Relaxed structures: Sr2FeTaO6

In Sr2FeTaO6, every Fe atom was replaced by Sc, Ti or Ru. Each began in the structure of Sr2FeTaO6, and the atoms and the lattice relaxed within its symmetry.

Sr2RuTaO6 (P4/mmm), spin-polarized, unstable to distortion according to a learned potential, relaxed in r2SCAN (VASP):
{"group": "P4/mmm", "cell": {"a": 4.005, "c": 7.976}, "sites": [["O", "2e", 0, 0.5, 0.5], ["O", "2f", 0, 0.5, 0], ["O", "2g", 0, 0, 0.2562], ["Ru", "1a", 0, 0, 0], ["Sr", "2h", 0.5, 0.5, 0.2218], ["Ta", "1b", 0, 0, 0.5]]}

Sr2ScTaO6 (P4/mmm), held on the lattice of Sr2FeTaO6, relaxed in r2SCAN (VASP):
{"group": "P4/mmm", "cell": {"a": 3.962, "c": 8.099}, "sites": [["O", "2e", 0, 0.5, 0.5], ["O", "2f", 0, 0.5, 0], ["O", "2g", 0, 0, 0.2612], ["Sc", "1a", 0, 0, 0], ["Sr", "2h", 0.5, 0.5, 0.2209], ["Ta", "1b", 0, 0, 0.5]]}

Sr2ScTaO6 (P4/mmm), held on the lattice of Sr2FeTaO6, relaxed in PBEsol (VASP):
{"group": "P4/mmm", "cell": {"a": 3.923, "c": 8.012}, "sites": [["O", "2e", 0, 0.5, 0.5], ["O", "2f", 0, 0.5, 0], ["O", "2g", 0, 0, 0.2595], ["Sc", "1a", 0, 0, 0], ["Sr", "2h", 0.5, 0.5, 0.2206], ["Ta", "1b", 0, 0, 0.5]]}
